Monoclinic Ge5STe4 from first principles

The starting structure is that of GeTe (R3m), with 1/5 of the Te replaced by S in one ordered arrangement.

Method
PBE: plane-wave DFT (GPAW), gave the structure
HSE06@PBE: hybrid DFT (GPAW), at the PBE geometry
PET-MAD-S 1.6: machine-learned potential, relaxed for itself

Computing times, on virtual CPUs of a shared server
Method | k-points | One run
PBE (GPAW) | 7×7×2 | 2 min on 2 CPUs
GLLB-SC (GPAW) | 7×7×2 | 1.9 min on 2 CPUs
HSE06@PBE (GPAW) | 4×4×1 | 64 s on 2 CPUs
PET-MAD-S 1.6 | n/a | under 1 s on 1 CPU
One run is the wall time to compute the 10-atom cell from scratch, at fixed geometry with those k-points, plus any analysis of its bands, orbitals and charges, which differs between methods.

The HSE06@PBE k-mesh misses a band edge, which was reached by a step of 0.20 eV along the PBE bands. Spin-orbit coupling is left out of the properties listed below, though the crystal holds Te. The formation energy's elemental references include the S8 molecule. In PBE, the valence edge lies off the points of symmetry and was only roughly located, which at times puts the hole mass 10% or more off.

Structure
The crystal is monoclinic (Cm). Its primitive cell in extended XYZ format, in Å:
10
Lattice="3.7964 -2.0754 -0.0227 3.7964 2.0754 -0.0227 -1.8549 0 16.8689" pbc="T T T"
S -0.203 0 4.949
Ge 0.049 0 0.131
Ge 2.746 0 3.619
Ge 5.453 0 6.46
Ge 0.464 0 10
Ge 3.118 0 13.477
Te 4.871 0 1.762
Te 2.62 0 8.166
Te 5.278 0 11.639
Te 0.348 0 15.155

Properties
Property | Method and value
Band gap (eV) | PBE gives 0.58, HSE06@PBE gives 0.87
Formation energy (eV/atom) | PBE gives −0.113, PET-MAD-S 1.6 gives −0.057
Volume per atom (Å³) | PBE gives 26.56, PET-MAD-S 1.6 gives 26.69
Bulk modulus (GPa) | PET-MAD-S 1.6 gives 30
Harmonic-mean electron mass (m_e) | PBE gives 0.225
Harmonic-mean hole mass (m_e) | PBE gives 0.26

In PBE the gap is indirect; the valence edge is mainly Te p and Ge s; the conduction edge is mainly Ge p and Te s.

Stability
At 0 K, PET-MAD-S 1.6 finds no imaginary vibration in a supercell of 40 atoms.